Relaxed structures: NbW3Se8

Biaxial strain was applied to NbW3Se8 in the (0001) plane. Positive strain is tensile. The atoms and the rest of the lattice relaxed, so that the only stress is the imposed one.

NbW3Se8 (P-6m2), relaxed in r2SCAN+rVV10:
{"group": "P-6m2", "cell": {"a": 3.339, "c": 26.126}, "sites": [["Nb", "1b", 0, 0, 0.5], ["Se", "2g", 0, 0, 0.1867], ["Se", "2g", 0, 0, 0.313], ["Se", "2h", "1/3", "2/3", 0.0632], ["Se", "2h", "1/3", "2/3", 0.4347], ["W", "1a", 0, 0, 0], ["W", "2h", "1/3", "2/3", 0.2498]]}

NbW3Se8 (P-6m2), relaxed in rVV10:
{"group": "P-6m2", "cell": {"a": 3.389, "c": 26.217}, "sites": [["Nb", "1b", 0, 0, 0.5], ["Se", "2g", 0, 0, 0.1855], ["Se", "2g", 0, 0, 0.3138], ["Se", "2h", "1/3", "2/3", 0.0642], ["Se", "2h", "1/3", "2/3", 0.4338], ["W", "1a", 0, 0, 0], ["W", "2h", "1/3", "2/3", 0.2497]]}

NbW3Se8 (P-6m2), +1% biaxial strain in the (0001) plane, relaxed in r2SCAN+rVV10:
{"group": "P-6m2", "cell": {"a": 3.373, "c": 26.019}, "sites": [["Nb", "1b", 0, 0, 0.5], ["Se", "2g", 0, 0, 0.1867], ["Se", "2g", 0, 0, 0.3128], ["Se", "2h", "1/3", "2/3", 0.063], ["Se", "2h", "1/3", "2/3", 0.4349], ["W", "1a", 0, 0, 0], ["W", "2h", "1/3", "2/3", 0.2497]]}

NbW3Se8 (P-6m2), +1% biaxial strain in the (0001) plane, relaxed in rVV10:
{"group": "P-6m2", "cell": {"a": 3.423, "c": 26.104}, "sites": [["Nb", "1b", 0, 0, 0.5], ["Se", "2g", 0, 0, 0.1856], ["Se", "2g", 0, 0, 0.3136], ["Se", "2h", "1/3", "2/3", 0.064], ["Se", "2h", "1/3", "2/3", 0.434], ["W", "1a", 0, 0, 0], ["W", "2h", "1/3", "2/3", 0.2496]]}

NbW3Se8 (P-6m2), +2% biaxial strain in the (0001) plane, relaxed in r2SCAN+rVV10:
{"group": "P-6m2", "cell": {"a": 3.406, "c": 25.914}, "sites": [["Nb", "1b", 0, 0, 0.5], ["Se", "2g", 0, 0, 0.1869], ["Se", "2g", 0, 0, 0.3125], ["Se", "2h", "1/3", "2/3", 0.0628], ["Se", "2h", "1/3", "2/3", 0.4351], ["W", "1a", 0, 0, 0], ["W", "2h", "1/3", "2/3", 0.2497]]}

NbW3Se8 (P-6m2), +2% biaxial strain in the (0001) plane, relaxed in rVV10:
{"group": "P-6m2", "cell": {"a": 3.457, "c": 25.977}, "sites": [["Nb", "1b", 0, 0, 0.5], ["Se", "2g", 0, 0, 0.1857], ["Se", "2g", 0, 0, 0.3135], ["Se", "2h", "1/3", "2/3", 0.0639], ["Se", "2h", "1/3", "2/3", 0.4342], ["W", "1a", 0, 0, 0], ["W", "2h", "1/3", "2/3", 0.2496]]}

NbW3Se8 (P-6m2), +3% biaxial strain in the (0001) plane, relaxed in r2SCAN+rVV10:
{"group": "P-6m2", "cell": {"a": 3.44, "c": 25.812}, "sites": [["Nb", "1b", 0, 0, 0.5], ["Se", "2g", 0, 0, 0.187], ["Se", "2g", 0, 0, 0.3123], ["Se", "2h", "1/3", "2/3", 0.0627], ["Se", "2h", "1/3", "2/3", 0.4353], ["W", "1a", 0, 0, 0], ["W", "2h", "1/3", "2/3", 0.2496]]}

NbW3Se8 (P-6m2), +3% biaxial strain in the (0001) plane, relaxed in rVV10:
{"group": "P-6m2", "cell": {"a": 3.491, "c": 25.869}, "sites": [["Nb", "1b", 0, 0, 0.5], ["Se", "2g", 0, 0, 0.1859], ["Se", "2g", 0, 0, 0.3133], ["Se", "2h", "1/3", "2/3", 0.0637], ["Se", "2h", "1/3", "2/3", 0.4343], ["W", "1a", 0, 0, 0], ["W", "2h", "1/3", "2/3", 0.2496]]}

NbW3Se8 (P-6m2), +3% biaxial strain in the (0001) plane, other dimensions held, relaxed in r2SCAN+rVV10:
{"group": "P-6m2", "cell": {"a": 3.44, "c": 26.124}, "sites": [["Nb", "1b", 0, 0, 0.5], ["Se", "2g", 0, 0, 0.1877], ["Se", "2g", 0, 0, 0.3117], ["Se", "2h", "1/3", "2/3", 0.062], ["Se", "2h", "1/3", "2/3", 0.436], ["W", "1a", 0, 0, 0], ["W", "2h", "1/3", "2/3", 0.2497]]}

NbW3Se8 (P-6m2), +3% biaxial strain in the (0001) plane, other dimensions held, relaxed in rVV10:
{"group": "P-6m2", "cell": {"a": 3.491, "c": 26.222}, "sites": [["Nb", "1b", 0, 0, 0.5], ["Se", "2g", 0, 0, 0.1868], ["Se", "2g", 0, 0, 0.3126], ["Se", "2h", "1/3", "2/3", 0.0629], ["Se", "2h", "1/3", "2/3", 0.4351], ["W", "1a", 0, 0, 0], ["W", "2h", "1/3", "2/3", 0.2497]]}
